Relaxed structures: MoWSe4

One point defect at a time was put into MoWSe4: Se-on-W antisite; Se-on-Mo antisite. The perfect cell has 36 atoms. Its lattice was held, and the atoms relaxed.

A neutral Se-on-W antisite in MoWSe4 (P-3m1), 36-atom cell, spin-polarized, relaxed in PBE+D3(BJ) (VASP):
36
Lattice="0 5.6801 0 -4.9191 -2.8401 0 0 0 25.5147" pbc="T T T"
Se -1.639 -0.931 1.504
Se -3.279 1.909 1.504
Se 0 1.909 1.503
Mo -3.279 -1.877 3.18
Mo -1.639 0.963 3.18
Mo 0 3.802 3.18
Se -1.636 -0.931 4.854
Se -3.282 1.909 4.854
Se 0 1.91 4.856
Se -1.802 0.942 7.8
Se -3.116 3.782 7.8
Se 0 3.848 7.817
Se 0 1.271 9.549
W -3.358 1.921 9.547
W -1.561 4.761 9.547
Se -1.803 0.941 11.296
Se -3.116 3.781 11.296
Se 0 3.848 11.278
Se -1.637 -0.929 14.258
Se -3.281 1.911 14.258
Se 0 1.912 14.256
W -3.279 -1.875 15.944
W -1.639 0.965 15.944
W 0 3.805 15.944
Se -1.639 -0.929 17.632
Se -3.279 1.911 17.632
Se 0 1.911 17.632
Se -3.279 -1.88 20.652
Se -1.639 0.961 20.652
Se 0 3.8 20.652
Mo -1.639 -0.933 22.327
Mo -3.279 1.907 22.327
Mo 0 1.907 22.327
Se -3.279 -1.88 24.003
Se -1.639 0.961 24.003
Se 0 3.801 24.003

A neutral Se-on-Mo antisite in MoWSe4 (P-3m1), 36-atom cell, spin-polarized, relaxed in PBE+D3(BJ) (VASP):
36
Lattice="0 5.6801 0 -4.9191 -2.8401 0 0 0 25.5147" pbc="T T T"
Se -1.664 -0.948 1.509
Se -3.3 1.886 1.509
Se -0.024 1.889 1.507
Mo -3.303 -1.898 3.183
Mo -1.663 0.942 3.184
Mo -0.024 3.782 3.183
Se -1.663 -0.951 4.859
Se -3.303 1.889 4.859
Se -0.023 1.889 4.859
Se -3.303 -1.898 7.879
Se -1.663 0.942 7.879
Se -0.023 3.782 7.879
W -1.663 -0.951 9.567
W -3.303 1.889 9.567
W -0.024 1.889 9.567
Se -3.303 -1.898 11.254
Se -1.663 0.942 11.254
Se -0.024 3.782 11.254
Se -1.666 -0.953 14.279
Se -3.306 1.887 14.279
Se -0.026 1.887 14.279
W -3.306 -1.9 15.966
W -1.666 0.941 15.966
W -0.027 3.78 15.966
Se -1.667 -0.95 17.652
Se -3.304 1.885 17.652
Se -0.027 1.887 17.656
Se -1.722 0.908 20.63
Se -3.189 3.645 20.603
Se -0.086 3.95 20.603
Mo -1.713 -0.907 22.349
Se -4.392 -0.633 22.347
Mo -3.29 1.824 22.349
Se -1.718 0.91 24.065
Se -3.19 3.646 24.094
Se -0.086 3.948 24.094
